ZnNi5 (R32)

This crystal was modelled from MgNi5 (Cmmm) by replacing Mg by Zn, then relaxing it anew from a structure of space group R32.

Method
Our DFT code relaxed the cell in r2SCAN, with our DFT code's soft PAW datasets, plane waves to 500 eV, Gaussian smearing of 0.1 eV. That geometry also served for the hybrid HSE06 (our DFT code). A copy was also relaxed with PBEsol (our DFT code).

Computing times, on virtual CPUs of a shared AMD EPYC server
Method | k-points | One run
r2SCAN (our DFT code) | 11×11×11 | 3 min on 1 CPU
r2SCAN (VASP) | 11×11×11 | not given
PBEsol (our DFT code) | 11×11×11 | 1.7 min on 1 CPU
MS-B86bl (VASP) | 11×11×11 | not given
r2SCAN (our DFT code, second run) | 11×11×11 | 1.7 min on 1 CPU
HSE06 (our DFT code) | 9×9×9 | 93 s on 12 CPUs
PBEsol+DMFT (w2dynamics) | 12×12×12 | not given
One run is the wall time to compute the 6-atom cell from scratch, at fixed geometry with those k-points, plus any analysis of its bands, orbitals and charges, which differs between methods. DMFT's k-points and times are for primitive cells, which can have fewer atoms, and one run covers its bands and all the iterations of its loop.

r2SCAN tends to overstate a metal's moments. HSE06 tends to make a metal's bands too wide and its moments too large, so a GGA is often nearer to measurement. The density of states is a broadened average over interpolated bands, and can be 20% or more from the value at the Fermi level itself. Bulk ZnNi5 (R32) was computed with parallel spins. At its relaxed geometry under PBEsol, the lower of two antiparallel starts ends within 15 meV per magnetic atom, so the true order is left open. That test may not hold for r2SCAN, which finds much larger moments. A review of the runs doubts the formation energy, spin moment per atom and density of states from HSE06 (our DFT code), as the run may have ended in a false, metastable or unconverged electronic or spin state.

Structure
{"space_group": "R32 (No. 155, hexagonal axes)", "abc_angstrom": [4.304, 4.304, 12.181], "angles": [90, 90, 120], "sites": [["Zn", "3a", 0, 0, 0], ["Ni", "6c", 0, 0, 0.3313], ["Ni", "9e", 0, 0.6703, 0.5]]}

Properties
Method | Formation energy (eV/atom) | Spin moment per atom (μB) | Volume per atom (Å³) | Density of states at E_F (states/eV per atom)
r2SCAN | −0.029 | 0.46 | 10.86 | 1.27
HSE06 | n/a | 0.59 | n/a | 0.43
PBEsol | −0.058 | 0.33 | 10.72 | 1.61

It has no band gap in r2SCAN, and the states at the Fermi level are mainly Ni d. It has none in HSE06 either. Dynamical mean-field theory (PBEsol+DMFT in w2dynamics; U = 8.5 eV and J = 0.93 eV on Ni d) describes the paramagnet at 600 K. Such results depend on U and J. The paramagnet is a Fermi liquid. It has a mass enhancement of 2.1 and no large unscreened d moment.

Stability
At 0 K, the machine-learned potential PET-OMat-S finds no imaginary vibration in a supercell of 48 atoms. In r2SCAN another structure, of space group Cmmm, lies 38 meV/atom lower.